Computed properties of In4GaAl3P8 (I-4m2)

In4GaAl3P8 was built from In4GaAl3Sb8 (I-4m2; itself made from InAlSb2 by substitution) by replacing Sb by P.

Our DFT code relaxed the cell in r2SCAN, with our DFT code's soft PAW datasets, plane waves to 500 eV, Gaussian smearing of 0.02 eV. That geometry also served for the hybrid HSE06 (our DFT code).

Computing times, on virtual CPUs of a shared AMD EPYC server
Method | k-points | One run
r2SCAN (our DFT code) | 4×4×4 | 75 s on 1 CPU
TASK (VASP) | 4×4×4 | not given
HISS+SOC (our DFT code) | 2×2×2 | 2.1 min on 2 CPUs
HSE06 (our DFT code) | 2×2×2 | 57 s on 1 CPU
One run is the wall time to compute the 16-atom cell from scratch, at fixed geometry with those k-points, plus any analysis of its bands, orbitals and charges, which differs between methods. Semilocal runs correct the energies, forces and stresses of HSE06 (our DFT code) for a coarse k-mesh, and a single run's time leaves them out.

The formation energy's elemental references include orthorhombic P. For the thermal conductivity, force constants were fitted to randomly displaced supercells, with k-meshes of their own, for the phonons' Boltzmann equation with three-phonon, four-phonon and isotope scattering. The crystal is perfect, ordered and at its 0 K volume, and conduction and scattering by electrons are left out. With r2SCAN or PBEsol, half of about 90 measured crystals came within a fifth and nine in ten within a factor of 2, not counting the softest and most anharmonic, for which no value is given. A random alloy can conduct several times less than an ordered one, and tens of times less if its masses differ widely. A learned potential lacks long-range dipole forces, and is typically 10 to 25% from DFT. The HSE06 k-mesh is coarse, which can put its gap about 0.1 eV off.

Property | r2SCAN | HSE06
Band gap (eV) | 1.71 | 2.15
Formation energy (eV/atom) | −0.517 | n/a
Volume per atom (Å³) | 22.95 | n/a
Mean lattice thermal conductivity at 300 K (W/(m K)) | 32.1 | n/a

In r2SCAN the gap is direct; the valence edge is mainly P p; the conduction edge is mainly Ga s and P s. PBEsol in our DFT code disagrees on the formation energy, giving −0.358 eV/atom. LDA in the program GPAW disagrees on the band gap, giving 1.15 eV.

At 0 K, r2SCAN finds no imaginary vibration at the zone centre.

The crystal is tetragonal (I-4m2). Its primitive cell in extended XYZ format, in Å:
16
Lattice="-4.0126 4.0126 5.7015 4.0126 -4.0126 5.7015 4.0126 4.0126 -5.7015" pbc="T T T"
Al 0 0 2.854
Al 0 4.013 2.851
Al 0 0 8.549
Ga 4.013 0 2.851
In 2.005 2.005 5.702
In 2.005 -2.005 5.702
In -2.005 2.005 5.702
In 2.008 2.008 0
P 0 2.006 4.148
P 2.006 0 7.255
P 4.013 2.006 -1.553
P 6.02 0 1.55
P 4.013 2.007 4.152
P 2.006 4.013 1.553
P 4.013 -2.007 4.152
P 2.005 0 1.55